Relaxed structures: CoPd2Ni

Films of CoPd2Ni with (110) faces were cut to different thicknesses. Each has the bulk's composition, and bare surfaces. Indices refer to the conventional cell of the ordered crystal (Pmm2). The in-plane lattice was held at the bulk's, and all atoms relaxed.

The (110) surface of CoPd2Ni (Pmm2), 10.6 Å film, spin-polarized, relaxed in PBEsol:
20
Lattice="5.3346 0 0 0 4.4669 0 0 0 21.5143" pbc="T T F"
Pd 1.412 0.641 6.44
Pd 5.251 2.869 6.429
Ni 3.921 0.587 6.639
Co 2.762 2.815 6.667
Co 2.724 1.324 8.619
Pd 5.26 1.343 8.62
Pd 1.408 3.575 8.621
Ni 3.939 3.551 8.652
Pd 1.427 2.029 10.757
Ni 3.925 2.029 10.757
Co 2.73 4.262 10.757
Pd 5.245 4.262 10.757
Pd 1.408 0.483 12.893
Ni 3.939 0.507 12.862
Co 2.724 2.734 12.895
Pd 5.26 2.715 12.894
Co 2.762 1.243 14.847
Ni 3.921 3.471 14.876
Pd 5.251 1.189 15.086
Pd 1.412 3.417 15.075
